Monoclinic VZrTi2N4 from first principles

VZrTi2N4 was modelled from HfZrTi2N4 (C2/m; itself made from ZrN by substitution) by replacing Hf by V.

Method
Structure relaxed by r2SCAN in a DFT program. Relaxed separately: PBEsol and the machine-learned potential SevenNet-l3i5.

Computing times, on virtual CPUs of a shared Intel Xeon (Granite Rapids) server
Method | k-points | One run
r2SCAN | 12×12×7 | 82 s on 12 CPUs
PBEsol | 12×12×7 | 96 s on 4 CPUs
r2SCAN+D3(BJ) | 12×12×7 | 1.9 min on 6 CPUs
SevenNet-l3i5 | n/a | under 1 s on 1 CPU
One run is the wall time to compute the 8-atom cell from scratch, at fixed geometry with those k-points, plus any analysis of its bands, orbitals and charges, which differs between methods.

r2SCAN tends to overstate a metal's moments. The density of states is a broadened average over interpolated bands, and can be 20% or more from the value at the Fermi level itself. Bulk VZrTi2N4 was computed with parallel spins. At its relaxed geometry under PBEsol, the lower of two antiparallel starts ends within 15 meV per magnetic atom, so the true order is left open. That test may not hold for r2SCAN, which finds much larger moments.

Structure
data_VZrTi2N4
_symmetry_space_group_name_H-M 'C2/m'
_symmetry_Int_Tables_number 12
_cell_length_a 10.137
_cell_length_b 3.075
_cell_length_c 5.288
_cell_angle_alpha 90
_cell_angle_beta 99.96
_cell_angle_gamma 90
loop_
_atom_site_label
_atom_site_fract_x
_atom_site_fract_y
_atom_site_fract_z
N1 0.1322 0 0.3703
N2 0.3708 0 0.1176
Ti1 0.7434 0 0.2382
Zr1 0 0.5 0.5
V1 0 0 0

Stability
At 0 K, SevenNet-l3i5 finds no imaginary vibration in a supercell of 64 atoms.

Properties
Property | r2SCAN | PBEsol | SevenNet-l3i5
Formation energy (eV/atom) | −1.754 | −1.693 | −1.530
Spin moment per atom (μB) | 0.18 | 0.07 | n/a
Volume per atom (Å³) | 10.14 | 9.79 | 10.06
Bulk modulus (GPa) | n/a | n/a | 267
Density of states at E_F (states/eV per atom) | 0.34 | 0.44 | n/a

It has no band gap in r2SCAN, and the states at the Fermi level are mainly Ti d and V d. The hybrid HSEsol in a DFT program has no result, as its electronic state failed the program's own checks.